Y4ZnAl3 (P4/mmm)

The starting structure is a calculated one from the Alexandria database (agm005925594).

r2SCAN: meta-GGA DFT (our DFT code), gave the structure
PBEsol: plane-wave DFT (our DFT code), relaxed for itself
MACE-MPA-0: machine-learned potential, relaxed for itself
HSE06: hybrid DFT (our DFT code), relaxed for itself

Computing times, on virtual CPUs of a shared AMD EPYC server
Method | k-points | One run
r2SCAN (our DFT code) | 10×10×3 | 40 s on 1 CPU
r2SCAN (VASP) | 10×10×3 | not given
PBEsol (our DFT code) | 10×10×3 | 26 s on 1 CPU
r2SCAN+SOC (our DFT code) | 10×10×3 | 70 s on 1 CPU
HSE06 (our DFT code) | 10×10×3 | 44 s on 6 CPUs
MACE-MPA-0 | n/a | under 1 s on 1 CPU
One run is the wall time to compute the 8-atom cell from scratch, at fixed geometry with those k-points, plus any analysis of its bands, orbitals and charges, which differs between methods.

HSE06 tends to make a metal's bands too wide and its moments too large, so a GGA is often nearer to measurement. The density of states is a broadened average over interpolated bands, and can be 20% or more from the value at the Fermi level itself.

Method | Formation energy (eV/atom) | Bulk modulus (GPa) | Density of states within 0.4 eV of E_F (states/eV per atom) | Shear modulus (GPa)
r2SCAN | −0.454 | n/a | 0.45 | n/a
PBEsol | −0.424 | 68 | 0.52 | 35
MACE-MPA-0 | −0.411 | 62 | n/a | 36
HSE06 | −0.478 | 66 | 0.36 | 39

At 0 K, PBEsol finds no imaginary vibration at the zone centre.

{"space_group": "P4/mmm (No. 123)", "abc_angstrom": [3.549, 3.549, 14.741], "angles": [90, 90, 90], "sites": [["Al", "1d", 0.5, 0.5, 0.5], ["Al", "2h", 0.5, 0.5, 0.2457], ["Zn", "1c", 0.5, 0.5, 0], ["Y", "2g", 0, 0, 0.1207], ["Y", "2g", 0, 0, 0.3734]]}